Computed properties of HfZr3Cu2 (P2/m)

The starting structure is that of CuZr2 (I4/mmm), with 1/4 of the Zr replaced by Hf in one ordered arrangement.

How was it computed?
PBE: plane-wave DFT (VASP), gave the structure
PET-OMat-S: machine-learned potential, relaxed for itself
r2SCAN: meta-GGA DFT (Quantum ESPRESSO), at the PBE geometry

Computing times, on virtual CPUs of a shared server
Method | k-points | One run
PBE (VASP) | 5×7×4 | not given
r2SCAN (Quantum ESPRESSO) | 5×7×4 | 18 min on 16 CPUs
PET-OMat-S | n/a | under 1 s on 1 CPU
One run is the wall time to compute the 12-atom cell from scratch, at fixed geometry with those k-points, plus any analysis of its bands, orbitals and charges, which differs between methods.

The density of states is a broadened average over interpolated bands, and can be 20% or more from the value at the Fermi level itself. The k-mesh alone can make changes of about 3% in the density of states, so its trend here is hardly resolved.

What does the calculation predict?
Property | PBE | PET-OMat-S | r2SCAN
Formation energy (eV/atom) | −0.147 | −0.142 | n/a
Volume per atom (Å³) | 19.32 | 19.24 | n/a
Bulk modulus (GPa) | n/a | 105 | n/a
Density of states within 0.4 eV of E_F (states/eV per atom) | 0.69 | n/a | 0.61

It has no band gap in PBE.

What is known of its stability?
At 0 K, PET-OMat-S finds no imaginary vibration in a supercell of 48 atoms.

Where are the atoms?
The crystal is monoclinic (P2/m). Its primitive cell in fractional coordinates:
a, b, c = 6.046, 4.546, 8.84 Å; α, β, γ = 90°, 107.37°, 90°
Cu 0.7534 0 0.7474
Cu 0.2466 0 0.2526
Cu 0 0.5 0
Cu 0.5 0.5 0.5
Zr 0.2306 0 0.9225
Zr 0.7694 0 0.0775
Zr 0.734 0 0.4222
Zr 0.266 0 0.5778
Zr 0.4825 0.5 0.1736
Zr 0.5175 0.5 0.8264
Hf 0.0192 0.5 0.3285
Hf 0.9808 0.5 0.6715